Crystal record: Sr2CdPd4Sb3 (P-4m2)

Sr2CdPd4Sb3 was modelled from Sr2MgPd4Sb3 (P-4m2) by replacing Mg by Cd.

r2SCAN: meta-GGA DFT (VASP), gave the structure
PBEsol: plane-wave DFT (VASP), relaxed for itself
PET-OMat-S: machine-learned potential, relaxed for itself

Computing times, on virtual CPUs of a shared Intel Xeon server
Method | k-points | One run
r2SCAN (VASP) | 7×7×3 | not given
r2SCAN (GPAW) | 7×7×3 | 17 min on 8 CPUs
PBEsol (VASP) | 7×7×3 | not given
MVS (VASP) | 7×7×3 | not given
revTPSS (VASP) | 7×7×3 | not given
PET-OMat-S | n/a | under 1 s on 1 CPU
One run is the wall time to compute the 10-atom cell from scratch, at fixed geometry with those k-points, plus any analysis of its bands, orbitals and charges, which differs between methods.

The density of states is a broadened average over interpolated bands, and can be 20% or more from the value at the Fermi level itself. The k-mesh alone can make changes of about 3% in the density of states, so its trend here is hardly resolved.

The crystal is tetragonal (P-4m2). Its primitive cell in extended XYZ format, in Å:
10
Lattice="0 0 4.6411 -4.6411 0 0 0 -10.7397 0" pbc="T T T"
Cd 0 0 0
Sr -2.321 -2.772 0
Sr 0 -7.967 2.321
Pd -2.321 -5.37 2.321
Pd 0 -5.37 0
Pd -2.321 -9.351 0
Pd 0 -1.389 2.321
Sb -2.321 0 2.321
Sb -2.321 -6.734 0
Sb 0 -4.006 2.321

At 0 K, PET-OMat-S finds a vibration that is very soft or unstable.

Property | r2SCAN | PBEsol | PET-OMat-S
Formation energy (eV/atom) | −0.817 | −0.755 | −0.737
Volume per atom (Å³) | 23.13 | 22.50 | 23.63
Density of states at E_F (states/eV per atom) | 0.39 | 0.42 | n/a

It has no band gap in r2SCAN, and the states at the Fermi level are mainly Pd d and Sb p. With 9×9×4 k-points in place of 7×7×3, r2SCAN gives a density of states at E_F of 0.43 states/eV per atom.